Computed properties of CaAgSeCl (R-3m)

This crystal was derived from CaAgTeI (R-3m) by replacing Te by Se, then replacing I by Cl.

We optimised the atoms and lattice with plane-wave HSE06+D3 in VASP, keeping the symmetry. For comparison we relaxed it with r2SCAN+D3(BJ) (our DFT code) and the machine-learned potential SevenNet-0+D3(BJ).

Computing times, on virtual CPUs of a shared AMD EPYC server
Method | k-points | One run
HSE06+D3 (VASP) | 3×3×3 | not given
r2SCAN+D3(BJ) (our DFT code) | 6×6×6 | 46 s on 1 CPU
r2SCAN-L (VASP) | 6×6×6 | not given
r2SCAN+rVV10 (our DFT code) | 6×6×6 | 28 s on 1 CPU
DD-PBE0 (our DFT code) | 4×4×4 | 58 s on 2 CPUs
SevenNet-0+D3(BJ) | n/a | under 1 s on 1 CPU
One run is the wall time to compute the 8-atom cell from scratch, at fixed geometry with those k-points, plus any analysis of its bands, orbitals and charges, which differs between methods. One run of DD-PBE0 (our DFT code) leaves out the run for its permittivity. Semilocal runs correct the energies, forces and stresses of HSE06+D3 (VASP) for a coarse k-mesh, and a single run's time leaves them out.

HSE06+D3 (VASP): In tests on layered crystals, this functional mostly had a layer's own lattice within 1%, but put the layers 2 to 3% too far apart. The HSE06+D3 k-mesh is coarse, which can put its gap about 0.1 eV off.

The crystal is trigonal (R-3m). Its primitive cell in JSON:
{"lattice_angstrom": [[-2.1361, 3.6998, 0.0], [2.1361, 3.6998, 0.0], [-2.1361, -1.2333, -12.5234]], "species": ["Ca", "Ca", "Ag", "Ag", "Se", "Se", "Cl", "Cl"], "fractional": [[0.4045, 0.191, 0.7864], [0.5955, 0.809, 0.2136], [0.188, 0.6239, 0.4359], [0.812, 0.3761, 0.5641], [0.1148, 0.7704, 0.6556], [0.8852, 0.2296, 0.3444], [0.2962, 0.4076, 0.1114], [0.7038, 0.5924, 0.8886]]}

At 0 K, HSE06+D3 finds no imaginary vibration at the zone centre.

Band gap (eV): HSE06+D3 gives 2.63, r2SCAN+D3(BJ) gives 2.09
Formation energy (eV/atom): r2SCAN+D3(BJ) gives −1.656, SevenNet-0+D3(BJ) gives −1.498
Volume per atom (Å³): HSE06+D3 gives 24.74, r2SCAN+D3(BJ) gives 24.16, SevenNet-0+D3(BJ) gives 23.67
Bulk modulus (GPa): SevenNet-0+D3(BJ) gives 40

In HSE06+D3 the gap is direct; the valence edge is mainly Se p and Ag d. rVV10 in our DFT code disagrees on the band gap, giving 1.39 eV. All-electron LDA (VWN) in the program FLEUR disagrees on the band gap, giving 1.40 eV.